Relaxed structures: MoRu5

The amount of Co in MoRu5 was varied, by putting it in place of one Ru atom (site 3 of 3) in cells of 24 and 6 atoms. In each cell the atoms and the lattice relaxed.

MoRu5 (P-6m2), relaxed in LDA (Quantum ESPRESSO):
{"group": "P-6m2", "cell": {"a": 2.692, "c": 12.824}, "sites": [["Mo", "1a", 0, 0, 0], ["Ru", "1d", "1/3", "2/3", 0.5], ["Ru", "2g", 0, 0, 0.3368], ["Ru", "2h", "1/3", "2/3", 0.1715]]}

Co substituting for Ru (site 3 of 3) in MoRu5 (P-6m2), 5% Co, relaxed in LDA (Quantum ESPRESSO):
{"group": "P-6m2", "cell": {"a": 5.368, "c": 12.783}, "sites": [["Co", "1b", 0, 0, 0.5], ["Mo", "1c", "1/3", "2/3", 0], ["Mo", "3j", 0.3333, 0.1667, 0], ["Ru", "2g", 0, 0, 0.1721], ["Ru", "2h", "1/3", "2/3", 0.3376], ["Ru", "3k", 0.5004, 0.0007, 0.5], ["Ru", "6n", 0.3267, 0.1634, 0.3385], ["Ru", "6n", 0.5008, 0.0016, 0.1727]]}

Co substituting for Ru (site 3 of 3) in MoRu5 (P-6m2), 20% Co, spin-polarized, relaxed in LDA (Quantum ESPRESSO):
6
Lattice="2.6734 0 0 -1.3367 2.3152 0 0 0 12.5659" pbc="T T T"
Mo 0 0 0
Ru 0 1.543 2.214
Ru 0 0 4.317
Co 0 1.543 6.283
Ru 0 0 8.249
Ru 0 1.543 10.352
